Relaxed structures: Ti6Pb2O

Films of Ti6Pb2O with (10-10) faces were cut to different thicknesses. Each has the bulk's composition, and bare surfaces. Indices refer to the conventional cell of the ordered crystal (P-3m1). The in-plane lattice was held at the bulk's, and all atoms relaxed.

Ti6Pb2O (P-3m1), relaxed in r2SCAN+rVV10:
{"group": "P-3m1", "cell": {"a": 5.954, "c": 4.796}, "sites": [["O", "1a", 0, 0, 0], ["Pb", "2d", "1/3", "2/3", 0.2386], ["Ti", "6i", 0.1618, 0.3236, 0.7355]]}

The (10-10) surface of Ti6Pb2O (P-3m1), 5.1 Å film, relaxed in r2SCAN:
9
Lattice="5.976 0 0 0 4.8091 0 0 0 16.4281" pbc="T T F"
Pb 0 1.113 6.338
Ti 2.988 1.132 6.552
Ti 1.542 3.49 7.428
Ti 4.434 3.49 7.428
O 2.988 0 8.214
Ti 1.542 1.319 9
Ti 4.434 1.319 9
Ti 2.988 3.677 9.876
Pb 0 3.696 10.09

The (10-10) surface of Ti6Pb2O (P-3m1), 5.1 Å film, relaxed in PBEsol:
9
Lattice="5.9362 0 0 0 4.7581 0 0 0 16.4281" pbc="T T F"
Pb 0 1.115 6.357
Ti 2.968 1.102 6.554
Ti 1.534 3.464 7.434
Ti 4.402 3.464 7.434
O 2.968 0 8.214
Ti 1.534 1.294 8.994
Ti 4.402 1.294 8.994
Ti 2.968 3.656 9.874
Pb 0 3.643 10.071

The (10-10) surface of Ti6Pb2O (P-3m1), 5.1 Å film, relaxed in r2SCAN+rVV10:
9
Lattice="5.9545 0 0 0 4.795 0 0 0 16.4281" pbc="T T F"
Pb 0 1.111 6.347
Ti 2.977 1.128 6.549
Ti 1.535 3.482 7.425
Ti 4.42 3.482 7.425
O 2.977 0 8.214
Ti 1.535 1.313 9.003
Ti 4.42 1.313 9.003
Ti 2.977 3.667 9.879
Pb 0 3.684 10.081

The (10-10) surface of Ti6Pb2O (P-3m1), 10.3 Å film, relaxed in r2SCAN:
18
Lattice="5.976 0 0 0 4.8091 0 0 0 21.5703" pbc="T T F"
Pb 0 1.09 6.331
Ti 2.988 1.104 6.545
Ti 1.563 3.443 7.379
Ti 4.413 3.443 7.379
O 2.988 4.754 8.192
Ti 1.54 1.263 9.023
Ti 4.436 1.263 9.023
Pb 0 3.649 9.904
Ti 2.988 3.565 9.935
Ti 0 1.244 11.636
Pb 2.988 1.16 11.666
Ti 1.448 3.546 12.547
Ti 4.528 3.546 12.547
O 0 0.055 13.378
Ti 1.425 1.366 14.191
Ti 4.551 1.366 14.191
Ti 0 3.705 15.025
Pb 2.988 3.719 15.239

The (10-10) surface of Ti6Pb2O (P-3m1), 10.3 Å film, relaxed in PBEsol:
18
Lattice="5.9362 0 0 0 4.7581 0 0 0 21.5703" pbc="T T F"
Pb 0 1.081 6.364
Ti 2.968 1.077 6.564
Ti 1.55 3.414 7.408
Ti 4.386 3.414 7.408
O 2.968 4.698 8.21
Ti 1.532 1.237 9.023
Ti 4.404 1.237 9.023
Ti 2.968 3.545 9.94
Pb 0 3.6 9.914
Ti 0 1.213 11.63
Pb 2.968 1.158 11.656
Ti 1.436 3.521 12.547
Ti 4.5 3.521 12.547
O 0 0.06 13.36
Ti 1.418 1.344 14.162
Ti 4.518 1.344 14.162
Ti 0 3.681 15.006
Pb 2.968 3.677 15.206

The (10-10) surface of Ti6Pb2O (P-3m1), 10.3 Å film, relaxed in r2SCAN+rVV10:
18
Lattice="5.9545 0 0 0 4.795 0 0 0 21.5703" pbc="T T F"
Pb 0 1.087 6.348
Ti 2.977 1.101 6.549
Ti 1.554 3.436 7.386
Ti 4.4 3.436 7.386
O 2.977 4.741 8.198
Ti 1.532 1.258 9.03
Ti 4.422 1.258 9.03
Pb 0 3.637 9.907
Ti 2.977 3.557 9.94
Ti 0 1.238 11.63
Pb 2.977 1.158 11.663
Ti 1.445 3.537 12.541
Ti 4.51 3.537 12.541
O 0 0.054 13.372
Ti 1.423 1.359 14.184
Ti 4.532 1.359 14.184
Ti 0 3.694 15.021
Pb 2.977 3.708 15.222

The (10-10) surface of Ti6Pb2O (P-3m1), 15.4 Å film, relaxed in r2SCAN:
27
Lattice="5.976 0 0 0 4.8091 0 0 0 26.7124" pbc="T T F"
Pb 0 1.078 6.313
Ti 2.988 1.093 6.519
Ti 1.56 3.429 7.358
Ti 4.416 3.429 7.358
O 2.988 4.743 8.162
Ti 1.542 1.249 8.999
Ti 4.434 1.249 8.999
Ti 2.988 3.548 9.893
Pb 0 3.638 9.891
Pb 2.988 1.14 11.634
Ti 0 1.243 11.652
Ti 1.446 3.524 12.528
Ti 4.53 3.524 12.528
O 0 0 13.356
Ti 1.446 1.285 14.185
Ti 4.53 1.285 14.185
Ti 0 3.566 15.06
Pb 2.988 3.669 15.078
Pb 0 1.171 16.821
Ti 2.988 1.261 16.82
Ti 1.542 3.56 17.714
Ti 4.434 3.56 17.714
O 2.988 0.066 18.55
Ti 1.56 1.381 19.354
Ti 4.416 1.381 19.354
Ti 2.988 3.716 20.193
Pb 0 3.731 20.399

The (10-10) surface of Ti6Pb2O (P-3m1), 15.4 Å film, relaxed in PBEsol:
27
Lattice="5.9362 0 0 0 4.7581 0 0 0 26.7124" pbc="T T F"
Pb 0 1.068 6.364
Ti 2.968 1.062 6.553
Ti 1.547 3.397 7.402
Ti 4.389 3.397 7.402
O 2.968 4.682 8.195
Ti 1.536 1.219 9.015
Ti 4.4 1.219 9.015
Ti 2.968 3.522 9.914
Pb 0 3.588 9.916
Pb 2.968 1.132 11.643
Ti 0 1.212 11.663
Ti 1.433 3.493 12.538
Ti 4.503 3.493 12.538
O 0 0 13.356
Ti 1.433 1.265 14.174
Ti 4.503 1.265 14.174
Ti 0 3.546 15.049
Pb 2.968 3.626 15.069
Pb 0 1.17 16.797
Ti 2.968 1.236 16.799
Ti 1.536 3.539 17.697
Ti 4.4 3.539 17.697
O 2.968 0.076 18.517
Ti 1.547 1.362 19.311
Ti 4.389 1.362 19.311
Ti 2.968 3.696 20.159
Pb 0 3.69 20.348

The (10-10) surface of Ti6Pb2O (P-3m1), 15.4 Å film, relaxed in r2SCAN+rVV10:
27
Lattice="5.9545 0 0 0 4.795 0 0 0 26.7124" pbc="T T F"
Pb 0 1.076 6.338
Ti 2.977 1.092 6.534
Ti 1.551 3.423 7.374
Ti 4.404 3.423 7.374
O 2.977 4.731 8.178
Ti 1.534 1.245 9.015
Ti 4.421 1.245 9.015
Ti 2.977 3.539 9.908
Pb 0 3.628 9.903
Pb 2.977 1.138 11.64
Ti 0 1.24 11.655
Ti 1.443 3.515 12.528
Ti 4.511 3.515 12.528
O 0 0 13.356
Ti 1.443 1.28 14.184
Ti 4.511 1.28 14.184
Ti 0 3.555 15.057
Pb 2.977 3.657 15.072
Pb 0 1.167 16.809
Ti 2.977 1.256 16.805
Ti 1.534 3.55 17.697
Ti 4.421 3.55 17.697
O 2.977 0.064 18.534
Ti 1.551 1.372 19.338
Ti 4.404 1.372 19.338
Ti 2.977 3.703 20.179
Pb 0 3.719 20.374

The (10-10) surface of Ti6Pb2O (P-3m1), 20.6 Å film, relaxed in r2SCAN:
36
Lattice="5.976 0 0 0 4.8091 0 0 0 31.8546" pbc="T T F"
Pb 0 1.066 6.295
Ti 2.988 1.08 6.501
Ti 1.559 3.417 7.338
Ti 4.417 3.417 7.338
O 2.988 4.729 8.143
Ti 1.541 1.236 8.98
Ti 4.435 1.236 8.98
Ti 2.988 3.533 9.872
Pb 0 3.627 9.872
Pb 2.988 1.127 11.613
Ti 0 1.235 11.634
Ti 1.448 3.512 12.506
Ti 4.528 3.512 12.506
O 0 4.798 13.33
Ti 1.444 1.267 14.165
Ti 4.532 1.267 14.165
Ti 0 3.542 15.017
Pb 2.988 3.656 15.065
Pb 0 1.153 16.79
Ti 2.988 1.267 16.838
Ti 1.544 3.542 17.69
Ti 4.432 3.542 17.69
O 2.988 0.011 18.524
Ti 1.54 1.298 19.349
Ti 4.436 1.298 19.349
Ti 2.988 3.574 20.221
Pb 0 3.682 20.242
Pb 2.988 1.183 21.983
Ti 0 1.276 21.982
Ti 1.447 3.573 22.875
Ti 4.529 3.573 22.875
O 0 0.081 23.711
Ti 1.429 1.392 24.517
Ti 4.547 1.392 24.517
Ti 0 3.73 25.354
Pb 2.988 3.743 25.56

The (10-10) surface of Ti6Pb2O (P-3m1), 20.6 Å film, relaxed in PBEsol:
36
Lattice="5.9362 0 0 0 4.7581 0 0 0 31.8546" pbc="T T F"
Pb 0 1.046 6.362
Ti 2.968 1.039 6.551
Ti 1.547 3.376 7.399
Ti 4.39 3.376 7.399
O 2.968 4.66 8.193
Ti 1.535 1.197 9.012
Ti 4.401 1.197 9.012
Ti 2.968 3.5 9.911
Pb 0 3.569 9.912
Pb 2.968 1.113 11.638
Ti 0 1.198 11.658
Ti 1.436 3.475 12.533
Ti 4.5 3.475 12.533
O 0 4.741 13.344
Ti 1.431 1.242 14.17
Ti 4.505 1.242 14.17
Ti 0 3.517 15.023
Pb 2.968 3.611 15.071
Pb 0 1.147 16.783
Ti 2.968 1.241 16.831
Ti 1.537 3.516 17.685
Ti 4.399 3.516 17.685
O 2.968 0.018 18.511
Ti 1.532 1.283 19.322
Ti 4.404 1.283 19.322
Pb 0 3.645 20.216
Ti 2.968 3.56 20.196
Pb 2.968 1.189 21.942
Ti 0 1.258 21.944
Ti 1.433 3.561 22.843
Ti 4.503 3.561 22.843
O 0 0.098 23.662
Ti 1.421 1.383 24.456
Ti 4.515 1.383 24.456
Ti 0 3.719 25.304
Pb 2.968 3.712 25.493

The (10-10) surface of Ti6Pb2O (P-3m1), 20.6 Å film, relaxed in r2SCAN+rVV10:
36
Lattice="5.9545 0 0 0 4.795 0 0 0 31.8546" pbc="T T F"
Pb 0 1.069 6.331
Ti 2.977 1.085 6.526
Ti 1.551 3.417 7.365
Ti 4.404 3.417 7.365
O 2.977 4.723 8.171
Ti 1.534 1.238 9.007
Ti 4.421 1.238 9.007
Ti 2.977 3.529 9.898
Pb 0 3.622 9.894
Pb 2.977 1.129 11.63
Ti 0 1.237 11.648
Ti 1.446 3.507 12.516
Ti 4.509 3.507 12.516
O 0 4.787 13.34
Ti 1.442 1.264 14.175
Ti 4.513 1.264 14.175
Ti 0 3.533 15.024
Pb 2.977 3.646 15.067
Pb 0 1.149 16.787
Ti 2.977 1.262 16.831
Ti 1.536 3.531 17.68
Ti 4.419 3.531 17.68
O 2.977 0.008 18.515
Ti 1.532 1.288 19.338
Ti 4.423 1.288 19.338
Ti 2.977 3.558 20.207
Pb 0 3.666 20.224
Pb 2.977 1.173 21.96
Ti 0 1.266 21.956
Ti 1.444 3.557 22.847
Ti 4.511 3.557 22.847
O 0 0.072 23.684
Ti 1.426 1.378 24.49
Ti 4.528 1.378 24.49
Ti 0 3.71 25.328
Pb 2.977 3.726 25.524
